Relaxed structures: Au3AgIn

Films of Au3AgIn with (11-20) faces were cut to different thicknesses. Each has the bulk's composition, and bare surfaces. The in-plane lattice was held at the bulk's, and all atoms relaxed.

The (11-20) surface of Au3AgIn (P3m1), 4.6 Å film, relaxed in PBE (VASP):
10
Lattice="5.7379 0 0 0 7.9652 0 0 0 15.3068" pbc="T T F"
Au 4.933 6.708 6.257
In 2.092 6.487 6.435
Au 5.372 1.471 6.508
Au 0.996 3.898 6.661
Ag 3.821 4.003 6.697
Ag 3.821 0.021 8.61
Au 0.996 7.881 8.646
Au 5.372 5.454 8.798
In 2.092 2.505 8.872
Au 4.933 2.726 9.05

The (11-20) surface of Au3AgIn (P3m1), 6.9 Å film, relaxed in PBE (VASP):
15
Lattice="5.7379 0 0 0 7.9652 0 0 0 17.6137" pbc="T T F"
In 1.95 6.59 6.341
Au 4.788 6.702 6.294
Au 0.177 1.229 6.624
Au 0.801 3.965 6.697
Ag 3.612 4.178 6.728
Ag 4 0.025 8.807
In 2.094 2.472 8.807
Au 4.826 2.699 8.807
Au 5.343 5.469 8.807
Au 1.245 7.73 8.807
Au 0.801 3.965 10.917
Ag 3.612 4.178 10.886
Au 0.177 1.229 10.99
In 1.95 6.59 11.273
Au 4.788 6.702 11.319

The (11-20) surface of Au3AgIn (P3m1), 9.2 Å film, relaxed in PBE (VASP):
20
Lattice="5.7379 0 0 0 7.9652 0 0 0 19.9205" pbc="T T F"
Au 0.544 1.22 6.517
In 2.01 6.73 6.54
Au 4.845 6.8 6.472
Au 0.792 4.082 6.689
Ag 3.585 4.291 6.696
Au 4.844 2.578 8.54
In 2.107 2.414 8.68
Au 5.248 5.35 8.907
Ag 3.755 7.877 8.96
Au 0.96 7.777 9.07
Au 0.96 3.795 10.85
Au 5.248 1.367 11.014
Ag 3.755 3.894 10.961
In 2.107 6.397 11.241
Au 4.844 6.56 11.381
Au 0.792 0.099 13.231
Ag 3.585 0.308 13.225
In 2.01 2.748 13.381
Au 4.845 2.818 13.448
Au 0.544 5.203 13.403
